Computed properties of LiPbAs (P42/mmc)

LiPbAs was derived from LiPbN (P42/mmc; itself made from LiSrN by substitution) by replacing N by As.

How was it computed?
The geometry is from PBEsol (VASP, 520 eV cutoff) under symmetry constraints. Values from the machine-learned potential PET-MAD-S 1.6 and r2SCAN (our DFT code) follow a separate relaxation.

Computing times, on virtual CPUs of a shared Intel Xeon (Granite Rapids) server
Method | k-points | One run
PBEsol (VASP) | 8×8×5 | not given
r2SCAN (our DFT code) | 8×8×5 | 23 s on 1 CPU
PET-MAD-S 1.6 | n/a | under 1 s on 1 CPU
One run is the wall time to compute the 6-atom cell from scratch, at fixed geometry with those k-points, plus any analysis of its bands, orbitals and charges, which differs between methods.

The cell's proportions changed by 26% as it relaxed. A machine-learned potential finds that this structure, once disturbed, distorts and gains at least 99 meV per atom. The density of states is a broadened average over interpolated bands, and can be 20% or more from the value at the Fermi level itself.

What does the calculation predict?
Property | Method and value
Formation energy (eV/atom) | PBEsol gives −0.172, PET-MAD-S 1.6 gives −0.260, r2SCAN gives −0.275
Volume per atom (Å³) | PBEsol gives 27.22, PET-MAD-S 1.6 gives 28.07, r2SCAN gives 28.09
Bulk modulus (GPa) | PET-MAD-S 1.6 gives 35
Density of states at E_F (states/eV per atom) | PBEsol gives 0.23, r2SCAN gives 0.18
Shear modulus (GPa) | PET-MAD-S 1.6 gives 8
Highest phonon at Γ (cm⁻¹) | PET-MAD-S 1.6 gives 545, r2SCAN gives 530

It has no band gap in PBEsol, and the states at the Fermi level are mainly As p and Pb p.

What is known of its stability?
At 0 K, PBEsol in our DFT code finds it unstable, with imaginary vibration at the zone centre (down to 138i cm⁻¹).

Where are the atoms?
Tetragonal, P42/mmc (No. 131), with a = 4.865 Å, c = 6.901 Å
Li 2b (1/2, 1/2, 0)
As 2c (0, 1/2, 0)
Pb 2e (0, 0, 1/4)